Crystal record: HfVCo2Si2 (Pmc21)

This crystal was built from HfWCo2Si2 (Pmc21; itself made from VCoSi by substitution) by replacing W by V.

Method
PBE: plane-wave DFT (VASP), gave the structure
SevenNet-0: machine-learned potential, relaxed for itself

Computing times, on virtual CPUs of a shared server
Method | k-points | One run
PBE (VASP) | 8×4×5 | 2.3 min on 4 CPUs
TPSS (VASP) | 8×4×5 | 6.8 min on 6 CPUs
SevenNet-0 | n/a | under 1 s on 1 CPU
One run is the wall time to compute the 12-atom cell from scratch, at fixed geometry with those k-points, plus any analysis of its bands, orbitals and charges, which differs between methods.

The density of states is a broadened average over interpolated bands, and can be 20% or more from the value at the Fermi level itself. The properties listed below are for a state with no moment on Co.

Properties
Formation energy (eV/atom): PBE gives −0.709, SevenNet-0 gives −0.751
Volume per atom (Å³): PBE gives 13.27, SevenNet-0 gives 13.30
Bulk modulus (GPa): SevenNet-0 gives 208
Density of states within 0.4 eV of E_F (states/eV per atom): PBE gives 0.75

It has no band gap in PBE, and the states at the Fermi level are mainly Co d and V d.

Stability
At 0 K, SevenNet-0 finds no imaginary vibration in a supercell of 24 atoms.

Structure
The crystal is orthorhombic (Pmc21). Its primitive cell in POSCAR format:
HfVCo2Si2
1.0
3.6887 0 0
0 6.9828 0
0 0 6.1814
Si Co Hf V
4 4 2 2
Direct
0.5 0.3486 0.2253
0.5 0.6514 0.7253
0 0.1174 0.7766
0 0.8826 0.2766
0.5 0.6917 0.3513
0.5 0.3083 0.8513
0 0.1838 0.139
0 0.8162 0.639
0 0.4292 0.5232
0 0.5708 0.0232
0.5 0.938 0.9846
0.5 0.062 0.4846